Relaxed structures: ScTaO4

In ScTaO4, one Ta atom in 8 was replaced by Mn or In. All runs used one cell of 48 atoms, in which the atoms and the lattice relaxed.

Mn substituting for Ta in ScTaO4 (P2/c), 1 in 8, spin-polarized, relaxed in HSE06:
{"group": "C2", "cell": {"a": 13.768, "b": 11.297, "c": 9.577, "beta": 132.28}, "sites": [["Mn", "2a", 0, 0.7045, 0], ["O", "4c", 0.0716, 0.806, 0.9478], ["O", "4c", 0.0758, 0.8176, 0.4419], ["O", "4c", 0.0783, 0.3169, 0.9454], ["O", "4c", 0.0785, 0.3182, 0.4468], ["O", "4c", 0.0875, 0.5748, 0.9809], ["O", "4c", 0.092, 0.0697, 0.9839], ["O", "4c", 0.093, 0.5727, 0.4841], ["O", "4c", 0.0956, 0.073, 0.4865], ["O", "4c", 0.1548, 0.6813, 0.2573], ["O", "4c", 0.155, 0.178, 0.766], ["O", "4c", 0.1573, 0.179, 0.2659], ["O", "4c", 0.1573, 0.6791, 0.7663], ["O", "4c", 0.1725, 0.9337, 0.3053], ["O", "4c", 0.1731, 0.4326, 0.8053], ["O", "4c", 0.1733, 0.4329, 0.3055], ["O", "4c", 0.174, 0.9351, 0.8097], ["Sc", "4c", 0.0016, 0.4636, 0.2507], ["Sc", "4c", 0.002, 0.9645, 0.2539], ["Sc", "4c", 0.2473, 0.7852, 0.4932], ["Sc", "4c", 0.2494, 0.7865, 0.0013], ["Ta", "2a", 0, 0.2138, 0], ["Ta", "2b", 0, 0.214, 0.5], ["Ta", "2b", 0, 0.7135, 0.5], ["Ta", "4c", 0.2458, 0.5395, 0.2452], ["Ta", "4c", 0.2496, 0.0371, 0.2498]]}

Mn substituting for Ta in ScTaO4 (P2/c), 1 in 8, spin-polarized, relaxed in PBEsol:
{"group": "C2", "cell": {"a": 13.725, "b": 11.262, "c": 9.567, "beta": 132.29}, "sites": [["Mn", "2a", 0, 0.7094, 0], ["O", "4c", 0.0692, 0.8057, 0.9459], ["O", "4c", 0.0767, 0.8191, 0.4431], ["O", "4c", 0.0788, 0.3195, 0.447], ["O", "4c", 0.0794, 0.3176, 0.9461], ["O", "4c", 0.0869, 0.5744, 0.9807], ["O", "4c", 0.0919, 0.0694, 0.9834], ["O", "4c", 0.0933, 0.5732, 0.4832], ["O", "4c", 0.0967, 0.0738, 0.4865], ["O", "4c", 0.1548, 0.1774, 0.7669], ["O", "4c", 0.1549, 0.6824, 0.2568], ["O", "4c", 0.157, 0.6786, 0.7671], ["O", "4c", 0.157, 0.1786, 0.2664], ["O", "4c", 0.1723, 0.9324, 0.3056], ["O", "4c", 0.1726, 0.4315, 0.3049], ["O", "4c", 0.1726, 0.4312, 0.805], ["O", "4c", 0.1732, 0.9339, 0.8098], ["Sc", "4c", 0.0014, 0.4643, 0.2503], ["Sc", "4c", 0.0031, 0.9658, 0.2553], ["Sc", "4c", 0.2476, 0.7841, 0.4937], ["Sc", "4c", 0.2484, 0.7859, 0.0011], ["Ta", "2a", 0, 0.2143, 0], ["Ta", "2b", 0, 0.2144, 0.5], ["Ta", "2b", 0, 0.7141, 0.5], ["Ta", "4c", 0.245, 0.5387, 0.2434], ["Ta", "4c", 0.2496, 0.0364, 0.2498]]}

Mn substituting for Ta in ScTaO4 (P2/c), 1 in 8, spin-polarized, relaxed in r2SCAN:
{"group": "C2", "cell": {"a": 13.769, "b": 11.301, "c": 9.588, "beta": 132.26}, "sites": [["Mn", "2a", 0, 0.7084, 0], ["O", "4c", 0.0701, 0.8057, 0.9465], ["O", "4c", 0.0765, 0.8185, 0.4435], ["O", "4c", 0.0785, 0.3189, 0.447], ["O", "4c", 0.079, 0.3173, 0.9462], ["O", "4c", 0.0876, 0.5744, 0.9812], ["O", "4c", 0.0922, 0.0696, 0.9838], ["O", "4c", 0.0936, 0.5731, 0.4839], ["O", "4c", 0.0964, 0.0734, 0.4866], ["O", "4c", 0.1546, 0.1776, 0.7662], ["O", "4c", 0.1548, 0.682, 0.2573], ["O", "4c", 0.1567, 0.6786, 0.7666], ["O", "4c", 0.1568, 0.1787, 0.2658], ["O", "4c", 0.1725, 0.933, 0.3053], ["O", "4c", 0.1728, 0.4322, 0.3047], ["O", "4c", 0.1729, 0.4318, 0.8049], ["O", "4c", 0.1736, 0.9344, 0.8094], ["Sc", "4c", 0.0014, 0.4644, 0.2505], ["Sc", "4c", 0.0026, 0.9655, 0.2548], ["Sc", "4c", 0.2476, 0.7843, 0.4938], ["Sc", "4c", 0.2488, 0.7859, 0.0013], ["Ta", "2a", 0, 0.2144, 0], ["Ta", "2b", 0, 0.2144, 0.5], ["Ta", "2b", 0, 0.714, 0.5], ["Ta", "4c", 0.2453, 0.5388, 0.2443], ["Ta", "4c", 0.2495, 0.0365, 0.2496]]}

Mn substituting for Ta in ScTaO4 (P2/c), 1 in 8, spin-polarized, relaxed in r2SCAN+rVV10:
{"group": "C2", "cell": {"a": 13.735, "b": 11.254, "c": 9.572, "beta": 132.26}, "sites": [["Mn", "2a", 0, 0.7088, 0], ["O", "4c", 0.0703, 0.8068, 0.9469], ["O", "4c", 0.077, 0.8194, 0.4442], ["O", "4c", 0.0789, 0.3198, 0.4476], ["O", "4c", 0.0794, 0.3181, 0.9467], ["O", "4c", 0.0877, 0.5751, 0.981], ["O", "4c", 0.0926, 0.07, 0.9839], ["O", "4c", 0.0941, 0.5737, 0.4838], ["O", "4c", 0.0971, 0.074, 0.4867], ["O", "4c", 0.154, 0.1768, 0.7663], ["O", "4c", 0.1545, 0.6818, 0.257], ["O", "4c", 0.1562, 0.678, 0.7667], ["O", "4c", 0.1564, 0.1782, 0.2658], ["O", "4c", 0.1721, 0.9322, 0.3048], ["O", "4c", 0.1724, 0.4314, 0.3042], ["O", "4c", 0.1726, 0.4309, 0.8043], ["O", "4c", 0.1734, 0.9335, 0.8091], ["Sc", "4c", 0.0012, 0.465, 0.2504], ["Sc", "4c", 0.0024, 0.9658, 0.2543], ["Sc", "4c", 0.2477, 0.7836, 0.494], ["Sc", "4c", 0.2486, 0.7851, 0.0012], ["Ta", "2a", 0, 0.2149, 0], ["Ta", "2b", 0, 0.2148, 0.5], ["Ta", "2b", 0, 0.7145, 0.5], ["Ta", "4c", 0.2454, 0.5383, 0.2443], ["Ta", "4c", 0.2495, 0.036, 0.2498]]}

In substituting for Ta in ScTaO4 (P2/c), 1 in 8, spin-polarized, relaxed in HSE06:
{"group": "C2", "cell": {"a": 13.983, "b": 11.45, "c": 9.604, "beta": 132.56}, "sites": [["In", "2a", 0, 0.7006, 0], ["O", "4c", 0.0703, 0.8134, 0.4307], ["O", "4c", 0.0735, 0.3152, 0.9424], ["O", "4c", 0.0781, 0.3173, 0.4467], ["O", "4c", 0.0826, 0.8237, 0.9387], ["O", "4c", 0.0898, 0.0729, 0.4842], ["O", "4c", 0.0909, 0.5709, 0.4842], ["O", "4c", 0.0927, 0.071, 0.984], ["O", "4c", 0.0989, 0.5651, 0.9821], ["O", "4c", 0.1544, 0.1791, 0.7673], ["O", "4c", 0.1581, 0.1779, 0.2662], ["O", "4c", 0.1597, 0.6801, 0.7651], ["O", "4c", 0.1688, 0.9349, 0.2991], ["O", "4c", 0.1713, 0.9334, 0.799], ["O", "4c", 0.1719, 0.6771, 0.2822], ["O", "4c", 0.174, 0.4345, 0.3074], ["O", "4c", 0.1753, 0.4329, 0.8071], ["Sc", "4c", 0.0016, 0.4615, 0.2516], ["Sc", "4c", 0.0021, 0.97, 0.7442], ["Sc", "4c", 0.2413, 0.2874, 0.9998], ["Sc", "4c", 0.2492, 0.7879, 0.4965], ["Ta", "2a", 0, 0.2099, 0], ["Ta", "2b", 0, 0.2148, 0.5], ["Ta", "2b", 0, 0.7124, 0.5], ["Ta", "4c", 0.2489, 0.5388, 0.2506], ["Ta", "4c", 0.2497, 0.5361, 0.7483]]}

In substituting for Ta in ScTaO4 (P2/c), 1 in 8, spin-polarized, relaxed in PBEsol:
{"group": "C2", "cell": {"a": 13.928, "b": 11.38, "c": 9.632, "beta": 132.64}, "sites": [["In", "2a", 0, 0.7132, 0], ["O", "4c", 0.0756, 0.815, 0.4408], ["O", "4c", 0.0758, 0.3176, 0.944], ["O", "4c", 0.0775, 0.3173, 0.4447], ["O", "4c", 0.0869, 0.8275, 0.9446], ["O", "4c", 0.0888, 0.071, 0.4825], ["O", "4c", 0.092, 0.5704, 0.4846], ["O", "4c", 0.093, 0.073, 0.9835], ["O", "4c", 0.0983, 0.5685, 0.9836], ["O", "4c", 0.1564, 0.1788, 0.7663], ["O", "4c", 0.1577, 0.1776, 0.2658], ["O", "4c", 0.159, 0.6788, 0.7654], ["O", "4c", 0.1706, 0.4335, 0.8029], ["O", "4c", 0.1707, 0.9324, 0.303], ["O", "4c", 0.1715, 0.9322, 0.8006], ["O", "4c", 0.1718, 0.6749, 0.2863], ["O", "4c", 0.1721, 0.4322, 0.3046], ["Sc", "4c", 0.0005, 0.4636, 0.2489], ["Sc", "4c", 0.0034, 0.9632, 0.7524], ["Sc", "4c", 0.2485, 0.2868, 0.0004], ["Sc", "4c", 0.2488, 0.2871, 0.4987], ["Ta", "2a", 0, 0.2138, 0], ["Ta", "2b", 0, 0.2146, 0.5], ["Ta", "2b", 0, 0.7121, 0.5], ["Ta", "4c", 0.249, 0.5373, 0.2499], ["Ta", "4c", 0.2493, 0.0346, 0.2495]]}

In substituting for Ta in ScTaO4 (P2/c), 1 in 8, spin-polarized, relaxed in r2SCAN:
{"group": "C2", "cell": {"a": 13.995, "b": 11.449, "c": 9.62, "beta": 132.64}, "sites": [["In", "2a", 0, 0.7043, 0], ["O", "4c", 0.0703, 0.8137, 0.4308], ["O", "4c", 0.0741, 0.3161, 0.9433], ["O", "4c", 0.0783, 0.3177, 0.447], ["O", "4c", 0.0839, 0.8252, 0.94], ["O", "4c", 0.0901, 0.0727, 0.484], ["O", "4c", 0.0911, 0.5708, 0.4841], ["O", "4c", 0.093, 0.0716, 0.9839], ["O", "4c", 0.0987, 0.5668, 0.9818], ["O", "4c", 0.1543, 0.1786, 0.7675], ["O", "4c", 0.1578, 0.1776, 0.2665], ["O", "4c", 0.1596, 0.6795, 0.7651], ["O", "4c", 0.1683, 0.9339, 0.2986], ["O", "4c", 0.1716, 0.6767, 0.2829], ["O", "4c", 0.1716, 0.9327, 0.7986], ["O", "4c", 0.1734, 0.4337, 0.3066], ["O", "4c", 0.1749, 0.4325, 0.8066], ["Sc", "4c", 0.0013, 0.4623, 0.2506], ["Sc", "4c", 0.0031, 0.9698, 0.7456], ["Sc", "4c", 0.2424, 0.2863, 0], ["Sc", "4c", 0.2497, 0.7872, 0.4972], ["Ta", "2a", 0, 0.2111, 0], ["Ta", "2b", 0, 0.2151, 0.5], ["Ta", "2b", 0, 0.712, 0.5], ["Ta", "4c", 0.2487, 0.5384, 0.2507], ["Ta", "4c", 0.2498, 0.0351, 0.2515]]}

In substituting for Ta in ScTaO4 (P2/c), 1 in 8, spin-polarized, relaxed in r2SCAN+rVV10:
{"group": "C2", "cell": {"a": 13.96, "b": 11.404, "c": 9.604, "beta": 132.65}, "sites": [["In", "2a", 0, 0.7052, 0], ["O", "4c", 0.0705, 0.8143, 0.4308], ["O", "4c", 0.0744, 0.317, 0.9438], ["O", "4c", 0.0787, 0.3185, 0.4477], ["O", "4c", 0.0844, 0.8261, 0.9412], ["O", "4c", 0.0904, 0.0732, 0.484], ["O", "4c", 0.0914, 0.5712, 0.4839], ["O", "4c", 0.0935, 0.0722, 0.9839], ["O", "4c", 0.0992, 0.5677, 0.9815], ["O", "4c", 0.1539, 0.1781, 0.7675], ["O", "4c", 0.1575, 0.177, 0.2668], ["O", "4c", 0.1593, 0.6789, 0.7651], ["O", "4c", 0.1677, 0.933, 0.2978], ["O", "4c", 0.1709, 0.6759, 0.283], ["O", "4c", 0.1712, 0.9318, 0.7982], ["O", "4c", 0.1732, 0.4326, 0.306], ["O", "4c", 0.1743, 0.4317, 0.806], ["Sc", "4c", 0.0014, 0.4628, 0.2505], ["Sc", "4c", 0.0031, 0.9703, 0.7457], ["Sc", "4c", 0.2426, 0.2859, 0], ["Sc", "4c", 0.2496, 0.7867, 0.4972], ["Ta", "2a", 0, 0.2115, 0], ["Ta", "2b", 0, 0.2155, 0.5], ["Ta", "2b", 0, 0.7125, 0.5], ["Ta", "4c", 0.2486, 0.5381, 0.2505], ["Ta", "4c", 0.2499, 0.0346, 0.2516]]}
